Relaxed structures: YCoO3

Films of YCoO3 with (11-20) faces were cut to different thicknesses. Each has the bulk's composition, and bare surfaces. Indices refer to the conventional cell of the ordered crystal (R-3c). The in-plane lattice was held at the bulk's, and all atoms relaxed.

The (11-20) surface of YCoO3 (R-3c), 5.3 Å film, relaxed in LDA (Quantum ESPRESSO):
20
Lattice="5.0298 0.0031 0 -0.5217 7.2751 0 0 0 17.8312" pbc="T T F"
O 2.057 1.923 6.63
O -0.064 5.354 6.63
O 3.772 0.002 7.152
Y 1.257 0.001 7.314
Y 0.997 3.638 7.603
Co 3.483 1.719 7.739
Co 3.54 5.561 7.739
O 3.512 3.64 8.017
O 0.163 1.603 8.44
O 1.83 5.673 8.44
O 2.678 1.605 9.391
O 4.345 5.675 9.391
O 0.997 3.638 9.814
Co 0.968 1.718 10.092
Co 1.025 5.559 10.092
Y 3.512 3.64 10.228
Y 3.772 0.002 10.517
O 1.257 0.001 10.68
O 4.572 1.925 11.201
O 2.451 5.355 11.201

The (11-20) surface of YCoO3 (R-3c), 7.9 Å film, relaxed in LDA (Quantum ESPRESSO):
30
Lattice="5.0298 0.0031 0 -0.5217 7.2751 0 0 0 20.4747" pbc="T T F"
O 2.001 1.915 6.632
O -0.008 5.361 6.632
O 3.772 0.002 7.113
Y 1.257 0.001 7.398
Y 0.997 3.638 7.588
Co 3.493 1.716 7.674
Co 3.53 5.564 7.674
O 3.512 3.64 7.929
O 0.13 1.474 8.637
O 1.863 5.802 8.637
O 2.693 1.626 9.291
O 4.33 5.653 9.291
O 0.997 3.638 9.764
Co 1.127 1.82 10.237
Y 3.512 3.64 10.172
Co 0.866 5.457 10.237
Y 3.772 0.002 10.303
O 1.257 0.001 10.711
O 4.591 2.016 11.183
O 2.432 5.264 11.183
O 2.124 2.165 11.838
O -0.131 5.112 11.838
O 3.772 0.002 12.545
Co 3.791 1.927 12.801
Co 3.232 5.353 12.801
Y 1.257 0.001 12.887
Y 0.997 3.638 13.077
O 3.512 3.64 13.362
O 0.253 1.724 13.843
O 1.74 5.553 13.843

The (11-20) surface of YCoO3 (R-3c), 10.6 Å film, relaxed in LDA (Quantum ESPRESSO):
40
Lattice="5.0298 0.0031 0 -0.5217 7.2751 0 0 0 23.1183" pbc="T T F"
O 1.986 1.914 6.636
O 0.007 5.362 6.636
O 3.772 0.002 7.107
Y 1.257 0.001 7.396
Y 0.997 3.638 7.587
Co 3.485 1.717 7.676
Co 3.538 5.563 7.676
O 3.512 3.64 7.932
O 0.103 1.445 8.657
O 1.89 5.832 8.657
O 2.697 1.647 9.304
O 4.326 5.633 9.304
O 0.997 3.638 9.751
Co 1.111 1.81 10.212
Y 3.512 3.64 10.211
Co 0.883 5.467 10.212
Y 3.772 0.002 10.27
O 1.257 0.001 10.669
O 4.645 2.128 11.325
O 2.378 5.152 11.325
O 2.13 2.126 11.793
O -0.137 5.15 11.793
O 3.772 0.002 12.449
Y 1.257 0.001 12.849
Co 3.626 1.811 12.907
Y 0.997 3.638 12.907
Co 3.397 5.468 12.907
O 3.512 3.64 13.368
O 0.182 1.645 13.814
O 1.811 5.631 13.814
O 2.618 1.447 14.461
O 4.405 5.833 14.461
O 0.997 3.638 15.186
Co 0.97 1.715 15.443
Co 1.023 5.561 15.443
Y 3.512 3.64 15.532
Y 3.772 0.002 15.723
O 1.257 0.001 16.012
O 4.501 1.916 16.482
O 2.522 5.364 16.482
